Relaxed structures: V4WRu

In V4WRu, every W atom was replaced by Cr or Mn. Each began in the structure of V4WRu, and the atoms and the lattice relaxed within its symmetry.

V4WRu (P4/mmm), relaxed in PBEsol (VASP):
{"group": "P4/mmm", "cell": {"a": 2.982, "c": 9.018}, "sites": [["Ru", "1d", 0.5, 0.5, 0.5], ["V", "2g", 0, 0, 0.334], ["V", "2h", 0.5, 0.5, 0.1713], ["W", "1a", 0, 0, 0]]}

V4CrRu (P4/mmm), relaxed in PBEsol (VASP):
{"group": "P4/mmm", "cell": {"a": 2.922, "c": 8.853}, "sites": [["Cr", "1a", 0, 0, 0], ["Ru", "1d", 0.5, 0.5, 0.5], ["V", "2g", 0, 0, 0.3286], ["V", "2h", 0.5, 0.5, 0.1598]]}

V4MnRu (P4/mmm), relaxed in PBEsol (VASP):
{"group": "P4/mmm", "cell": {"a": 2.905, "c": 8.847}, "sites": [["Mn", "1a", 0, 0, 0], ["Ru", "1d", 0.5, 0.5, 0.5], ["V", "2g", 0, 0, 0.327], ["V", "2h", 0.5, 0.5, 0.1586]]}

V4CrRu (P4/mmm), held on the lattice of V4WRu, relaxed in r2SCAN (VASP):
{"group": "P4/mmm", "cell": {"a": 3.004, "c": 9.083}, "sites": [["Cr", "1a", 0, 0, 0], ["Ru", "1d", 0.5, 0.5, 0.5], ["V", "2g", 0, 0, 0.3305], ["V", "2h", 0.5, 0.5, 0.1587]]}

V4CrRu (P4/mmm), held on the lattice of V4WRu, relaxed in PBEsol (VASP):
{"group": "P4/mmm", "cell": {"a": 2.982, "c": 9.018}, "sites": [["Cr", "1a", 0, 0, 0], ["Ru", "1d", 0.5, 0.5, 0.5], ["V", "2g", 0, 0, 0.3298], ["V", "2h", 0.5, 0.5, 0.1597]]}
